Relaxed structures: Cu2ScAlSe4

Biaxial strain was applied to Cu2ScAlSe4 in the (001) plane. Positive strain is tensile. The atoms and the rest of the lattice relaxed, so that the only stress is the imposed one.

Cu2ScAlSe4 (I-42m), relaxed in vdW-DF3-opt1 (Quantum ESPRESSO):
{"group": "I-42m", "cell": {"a": 5.742, "c": 10.928}, "sites": [["Al", "2b", 0, 0, 0.5], ["Cu", "4d", 0, 0.5, 0.25], ["Sc", "2a", 0, 0, 0], ["Se", "8i", 0.2372, 0.2372, 0.6316]]}

Cu2ScAlSe4 (I-42m), relaxed in BLYP (VASP):
{"group": "I-42m", "cell": {"a": 5.892, "c": 11.43}, "sites": [["Al", "2b", 0, 0, 0.5], ["Cu", "4d", 0, 0.5, 0.25], ["Sc", "2a", 0, 0, 0], ["Se", "8i", 0.237, 0.237, 0.6276]]}

Cu2ScAlSe4 (I-42m), relaxed in r2SCAN+D3(BJ)+SOC (our DFT code):
{"group": "I-42m", "cell": {"a": 5.736, "c": 10.926}, "sites": [["Al", "2b", 0, 0, 0.5], ["Cu", "4d", 0, 0.5, 0.25], ["Sc", "2a", 0, 0, 0], ["Se", "8i", 0.2358, 0.2358, 0.6308]]}

Cu2ScAlSe4 (I-42m), +0.5% biaxial strain in the (001) plane, relaxed in r2SCAN (our DFT code):
{"group": "I-42m", "cell": {"a": 5.789, "c": 10.935}, "sites": [["Al", "2b", 0, 0, 0.5], ["Cu", "4d", 0, 0.5, 0.25], ["Sc", "2a", 0, 0, 0], ["Se", "8i", 0.2359, 0.2359, 0.6304]]}

Cu2ScAlSe4 (I-42m), +0.5% biaxial strain in the (001) plane, relaxed in PBEsol (our DFT code):
{"group": "I-42m", "cell": {"a": 5.756, "c": 10.818}, "sites": [["Al", "2b", 0, 0, 0.5], ["Cu", "4d", 0, 0.5, 0.25], ["Sc", "2a", 0, 0, 0], ["Se", "8i", 0.2369, 0.2369, 0.6323]]}

Cu2ScAlSe4 (I-42m), +0.5% biaxial strain in the (001) plane, relaxed in vdW-DF3-opt1 (Quantum ESPRESSO):
{"group": "I-42m", "cell": {"a": 5.771, "c": 10.845}, "sites": [["Al", "2b", 0, 0, 0.5], ["Cu", "4d", 0, 0.5, 0.25], ["Sc", "2a", 0, 0, 0], ["Se", "8i", 0.2372, 0.2372, 0.6316]]}

Cu2ScAlSe4 (I-42m), +0.5% biaxial strain in the (001) plane, relaxed in BLYP (VASP):
{"group": "I-42m", "cell": {"a": 5.922, "c": 11.356}, "sites": [["Al", "2b", 0, 0, 0.5], ["Cu", "4d", 0, 0.5, 0.25], ["Sc", "2a", 0, 0, 0], ["Se", "8i", 0.237, 0.237, 0.6276]]}

Cu2ScAlSe4 (I-42m), +0.5% biaxial strain in the (001) plane, relaxed in r2SCAN+D3(BJ)+SOC (our DFT code):
{"group": "I-42m", "cell": {"a": 5.765, "c": 10.844}, "sites": [["Al", "2b", 0, 0, 0.5], ["Cu", "4d", 0, 0.5, 0.25], ["Sc", "2a", 0, 0, 0], ["Se", "8i", 0.2358, 0.2358, 0.6308]]}

Cu2ScAlSe4 (I-42m), +0.5% biaxial strain in the (001) plane, relaxed in HSE06 (our DFT code):
{"group": "I-42m", "cell": {"a": 5.804, "c": 11.055}, "sites": [["Al", "2b", 0, 0, 0.5], ["Cu", "4d", 0, 0.5, 0.25], ["Sc", "2a", 0, 0, 0], ["Se", "8i", 0.236, 0.236, 0.6283]]}

Cu2ScAlSe4 (I-42m), +1% biaxial strain in the (001) plane, relaxed in r2SCAN (our DFT code):
{"group": "I-42m", "cell": {"a": 5.818, "c": 10.855}, "sites": [["Al", "2b", 0, 0, 0.5], ["Cu", "4d", 0, 0.5, 0.25], ["Sc", "2a", 0, 0, 0], ["Se", "8i", 0.2358, 0.2358, 0.6304]]}

Cu2ScAlSe4 (I-42m), +1% biaxial strain in the (001) plane, relaxed in PBEsol (our DFT code):
{"group": "I-42m", "cell": {"a": 5.785, "c": 10.735}, "sites": [["Al", "2b", 0, 0, 0.5], ["Cu", "4d", 0, 0.5, 0.25], ["Sc", "2a", 0, 0, 0], ["Se", "8i", 0.2369, 0.2369, 0.6323]]}

Cu2ScAlSe4 (I-42m), +1% biaxial strain in the (001) plane, relaxed in vdW-DF3-opt1 (Quantum ESPRESSO):
{"group": "I-42m", "cell": {"a": 5.799, "c": 10.762}, "sites": [["Al", "2b", 0, 0, 0.5], ["Cu", "4d", 0, 0.5, 0.25], ["Sc", "2a", 0, 0, 0], ["Se", "8i", 0.2371, 0.2371, 0.6316]]}

Cu2ScAlSe4 (I-42m), +1% biaxial strain in the (001) plane, relaxed in BLYP (VASP):
{"group": "I-42m", "cell": {"a": 5.951, "c": 11.284}, "sites": [["Al", "2b", 0, 0, 0.5], ["Cu", "4d", 0, 0.5, 0.25], ["Sc", "2a", 0, 0, 0], ["Se", "8i", 0.237, 0.237, 0.6276]]}

Cu2ScAlSe4 (I-42m), +1% biaxial strain in the (001) plane, relaxed in r2SCAN+D3(BJ)+SOC (our DFT code):
{"group": "I-42m", "cell": {"a": 5.793, "c": 10.762}, "sites": [["Al", "2b", 0, 0, 0.5], ["Cu", "4d", 0, 0.5, 0.25], ["Sc", "2a", 0, 0, 0], ["Se", "8i", 0.2358, 0.2358, 0.6308]]}

Cu2ScAlSe4 (I-42m), +1% biaxial strain in the (001) plane, relaxed in HSE06 (our DFT code):
{"group": "I-42m", "cell": {"a": 5.833, "c": 10.975}, "sites": [["Al", "2b", 0, 0, 0.5], ["Cu", "4d", 0, 0.5, 0.25], ["Sc", "2a", 0, 0, 0], ["Se", "8i", 0.236, 0.236, 0.6283]]}

Cu2ScAlSe4 (I-42m), +1.5% biaxial strain in the (001) plane, relaxed in r2SCAN (our DFT code):
{"group": "I-42m", "cell": {"a": 5.847, "c": 10.775}, "sites": [["Al", "2b", 0, 0, 0.5], ["Cu", "4d", 0, 0.5, 0.25], ["Sc", "2a", 0, 0, 0], ["Se", "8i", 0.2358, 0.2358, 0.6304]]}

Cu2ScAlSe4 (I-42m), +1.5% biaxial strain in the (001) plane, relaxed in PBEsol (our DFT code):
{"group": "I-42m", "cell": {"a": 5.813, "c": 10.652}, "sites": [["Al", "2b", 0, 0, 0.5], ["Cu", "4d", 0, 0.5, 0.25], ["Sc", "2a", 0, 0, 0], ["Se", "8i", 0.2369, 0.2369, 0.6324]]}

Cu2ScAlSe4 (I-42m), +1.5% biaxial strain in the (001) plane, relaxed in vdW-DF3-opt1 (Quantum ESPRESSO):
{"group": "I-42m", "cell": {"a": 5.828, "c": 10.678}, "sites": [["Al", "2b", 0, 0, 0.5], ["Cu", "4d", 0, 0.5, 0.25], ["Sc", "2a", 0, 0, 0], ["Se", "8i", 0.2371, 0.2371, 0.6316]]}

Cu2ScAlSe4 (I-42m), +1.5% biaxial strain in the (001) plane, relaxed in BLYP (VASP):
{"group": "I-42m", "cell": {"a": 5.981, "c": 11.211}, "sites": [["Al", "2b", 0, 0, 0.5], ["Cu", "4d", 0, 0.5, 0.25], ["Sc", "2a", 0, 0, 0], ["Se", "8i", 0.2369, 0.2369, 0.6276]]}

Cu2ScAlSe4 (I-42m), +1.5% biaxial strain in the (001) plane, relaxed in r2SCAN+D3(BJ)+SOC (our DFT code):
{"group": "I-42m", "cell": {"a": 5.822, "c": 10.679}, "sites": [["Al", "2b", 0, 0, 0.5], ["Cu", "4d", 0, 0.5, 0.25], ["Sc", "2a", 0, 0, 0], ["Se", "8i", 0.2358, 0.2358, 0.6308]]}

Cu2ScAlSe4 (I-42m), +1.5% biaxial strain in the (001) plane, relaxed in HSE06 (our DFT code):
{"group": "I-42m", "cell": {"a": 5.862, "c": 10.895}, "sites": [["Al", "2b", 0, 0, 0.5], ["Cu", "4d", 0, 0.5, 0.25], ["Sc", "2a", 0, 0, 0], ["Se", "8i", 0.236, 0.236, 0.6283]]}

Cu2ScAlSe4 (I-42m), +1.5% biaxial strain in the (001) plane, other dimensions held, relaxed in r2SCAN (our DFT code):
{"group": "I-42m", "cell": {"a": 5.847, "c": 11.015}, "sites": [["Al", "2b", 0, 0, 0.5], ["Cu", "4d", 0, 0.5, 0.25], ["Sc", "2a", 0, 0, 0], ["Se", "8i", 0.2359, 0.2359, 0.6299]]}

Cu2ScAlSe4 (I-42m), +1.5% biaxial strain in the (001) plane, other dimensions held, relaxed in PBEsol (our DFT code):
{"group": "I-42m", "cell": {"a": 5.813, "c": 10.9}, "sites": [["Al", "2b", 0, 0, 0.5], ["Cu", "4d", 0, 0.5, 0.25], ["Sc", "2a", 0, 0, 0], ["Se", "8i", 0.237, 0.237, 0.6319]]}

Cu2ScAlSe4 (I-42m), +1.5% biaxial strain in the (001) plane, other dimensions held, relaxed in vdW-DF3-opt1 (Quantum ESPRESSO):
{"group": "I-42m", "cell": {"a": 5.828, "c": 10.928}, "sites": [["Al", "2b", 0, 0, 0.5], ["Cu", "4d", 0, 0.5, 0.25], ["Sc", "2a", 0, 0, 0], ["Se", "8i", 0.2373, 0.2373, 0.6312]]}

Cu2ScAlSe4 (I-42m), +1.5% biaxial strain in the (001) plane, other dimensions held, relaxed in BLYP (VASP):
{"group": "I-42m", "cell": {"a": 5.981, "c": 11.43}, "sites": [["Al", "2b", 0, 0, 0.5], ["Cu", "4d", 0, 0.5, 0.25], ["Sc", "2a", 0, 0, 0], ["Se", "8i", 0.2371, 0.2371, 0.627]]}

Cu2ScAlSe4 (I-42m), +1.5% biaxial strain in the (001) plane, other dimensions held, relaxed in r2SCAN+D3(BJ)+SOC (our DFT code):
{"group": "I-42m", "cell": {"a": 5.822, "c": 10.925}, "sites": [["Al", "2b", 0, 0, 0.5], ["Cu", "4d", 0, 0.5, 0.25], ["Sc", "2a", 0, 0, 0], ["Se", "8i", 0.2359, 0.2359, 0.6302]]}

Cu2ScAlSe4 (I-42m), +1.5% biaxial strain in the (001) plane, other dimensions held, relaxed in HSE06 (our DFT code):
{"group": "I-42m", "cell": {"a": 5.862, "c": 11.136}, "sites": [["Al", "2b", 0, 0, 0.5], ["Cu", "4d", 0, 0.5, 0.25], ["Sc", "2a", 0, 0, 0], ["Se", "8i", 0.2361, 0.2361, 0.6276]]}
